Relaxed structures: MgMo4Al

One point defect at a time was put into MgMo4Al: Al-on-Mg antisite; Mo-on-Mg antisite. The perfect cell has 36 atoms. Its lattice was held, and the atoms relaxed.

MgMo4Al (C2/m), relaxed in PBEsol (VASP):
{"group": "C2/m", "cell": {"a": 9.655, "b": 3.234, "c": 6.483, "beta": 109.68}, "sites": [["Al", "2c", 0, 0, 0.5], ["Mg", "2a", 0, 0, 0], ["Mo", "4i", 0.1811, 0.5, 0.8356], ["Mo", "4i", 0.1828, 0.5, 0.3454]]}

A neutral Al-on-Mg antisite in MgMo4Al (C2/m), 36-atom cell, relaxed in PBEsol (VASP):
{"group": "C2/m", "cell": {"a": 13.305, "b": 9.703, "c": 9.655, "beta": 113.42}, "sites": [["Al", "2a", 0, 0, 0], ["Al", "4i", 0.2467, 0.5, 0.7472], ["Al", "8j", 0.2484, 0.1656, 0.75], ["Mg", "2d", 0, 0.5, 0.5], ["Mg", "4g", 0, 0.3357, 0], ["Mg", "4h", 0, 0.1653, 0.5], ["Mo", "4i", 0.0803, 0, 0.7678], ["Mo", "4i", 0.0827, 0.5, 0.2634], ["Mo", "4i", 0.1735, 0.5, 0.9888], ["Mo", "4i", 0.1738, 0, 0.4891], ["Mo", "8j", 0.0816, 0.3331, 0.7645], ["Mo", "8j", 0.0826, 0.1648, 0.2573], ["Mo", "8j", 0.1703, 0.1653, 0.9929], ["Mo", "8j", 0.1727, 0.3327, 0.489]]}

A neutral Mo-on-Mg antisite in MgMo4Al (C2/m), 36-atom cell, relaxed in PBEsol (VASP):
{"group": "C2/m", "cell": {"a": 13.305, "b": 9.703, "c": 9.655, "beta": 113.42}, "sites": [["Al", "4i", 0.2468, 0, 0.2477], ["Al", "8j", 0.2459, 0.3284, 0.2474], ["Mg", "2d", 0, 0.5, 0.5], ["Mg", "4g", 0, 0.3334, 0], ["Mg", "4h", 0, 0.1714, 0.5], ["Mo", "2a", 0, 0, 0], ["Mo", "4i", 0.082, 0.5, 0.2627], ["Mo", "4i", 0.088, 0, 0.7542], ["Mo", "4i", 0.1726, 0.5, 0.9894], ["Mo", "4i", 0.1737, 0, 0.4936], ["Mo", "8j", 0.0775, 0.1609, 0.2539], ["Mo", "8j", 0.0845, 0.3346, 0.7646], ["Mo", "8j", 0.1657, 0.1603, 0.9866], ["Mo", "8j", 0.1743, 0.3345, 0.4909]]}
